Relaxed structures: KRhO2

In KRhO2, one Rh atom in 7 was replaced by Co or Pt. All runs used one cell of 28 atoms, in which the atoms and the lattice relaxed.

KRhO2 (R-3m), relaxed in vdW-DF2 (SIESTA):
{"group": "R-3m", "cell": {"a": 3.313, "c": 17.446}, "sites": [["K", "3a", 0, 0, 0], ["O", "6c", 0, 0, 0.2249], ["Rh", "3b", 0, 0, 0.5]]}

Co substituting for Rh in KRhO2 (R-3m), 1 in 7, relaxed in r2SCAN (VASP):
{"group": "R-3", "cell": {"a": 8.376, "c": 17.159}, "sites": [["Co", "3b", 0, 0, 0.5], ["K", "3a", 0, 0, 0], ["K", "18f", 0.0452, 0.2385, 0.6682], ["O", "6c", 0, 0, 0.2229], ["O", "18f", 0.0452, 0.2266, 0.4441], ["O", "18f", 0.0471, 0.238, 0.8902], ["Rh", "18f", 0.0501, 0.2418, 0.1666]]}

Co substituting for Rh in KRhO2 (R-3m), 1 in 7, relaxed in PBEsol (VASP):
{"group": "R-3", "cell": {"a": 8.369, "c": 16.871}, "sites": [["Co", "3a", 0, 0, 0], ["K", "3b", 0, 0, 0.5], ["K", "18f", 0.0458, 0.8074, 0.1679], ["O", "6c", 0, 0, 0.2779], ["O", "18f", 0.0455, 0.8177, 0.945], ["O", "18f", 0.0472, 0.8091, 0.3894], ["Rh", "18f", 0.05, 0.8083, 0.6665]]}

Co substituting for Rh in KRhO2 (R-3m), 1 in 7, relaxed in vdW-DF2 (SIESTA):
{"group": "R-3", "cell": {"a": 8.676, "c": 17.488}, "sites": [["Co", "3a", 0, 0, 0], ["K", "3b", 0, 0, 0.5], ["K", "18f", 0.0453, 0.8071, 0.1678], ["O", "6c", 0, 0, 0.2754], ["O", "18f", 0.0452, 0.8181, 0.9428], ["O", "18f", 0.0472, 0.809, 0.3918], ["Rh", "18f", 0.0501, 0.8085, 0.6665]]}

Pt substituting for Rh in KRhO2 (R-3m), 1 in 7, spin-polarized, relaxed in r2SCAN (VASP):
{"group": "R-3", "cell": {"a": 8.535, "c": 17.043}, "sites": [["K", "3a", 0, 0, 0], ["K", "18f", 0.0495, 0.238, 0.6655], ["O", "6c", 0, 0, 0.2235], ["O", "18f", 0.0478, 0.2381, 0.8898], ["O", "18f", 0.0493, 0.2458, 0.4435], ["Pt", "3b", 0, 0, 0.5], ["Rh", "18f", 0.046, 0.2356, 0.1667]]}

Pt substituting for Rh in KRhO2 (R-3m), 1 in 7, spin-polarized, relaxed in PBEsol (VASP):
{"group": "R-3", "cell": {"a": 8.527, "c": 16.769}, "sites": [["K", "3b", 0, 0, 0.5], ["K", "18f", 0.0492, 0.8108, 0.1658], ["O", "6c", 0, 0, 0.2772], ["O", "18f", 0.0477, 0.8097, 0.3888], ["O", "18f", 0.0488, 0.8042, 0.9446], ["Pt", "3a", 0, 0, 0], ["Rh", "18f", 0.046, 0.8104, 0.6668]]}

Pt substituting for Rh in KRhO2 (R-3m), 1 in 7, spin-polarized, relaxed in vdW-DF2 (SIESTA):
{"group": "R-3", "cell": {"a": 8.833, "c": 17.41}, "sites": [["K", "3a", 0, 0, 0], ["K", "18f", 0.0494, 0.2382, 0.6657], ["O", "6c", 0, 0, 0.2252], ["O", "18f", 0.0478, 0.238, 0.8915], ["O", "18f", 0.0492, 0.2454, 0.4418], ["Pt", "3b", 0, 0, 0.5], ["Rh", "18f", 0.046, 0.2357, 0.1668]]}
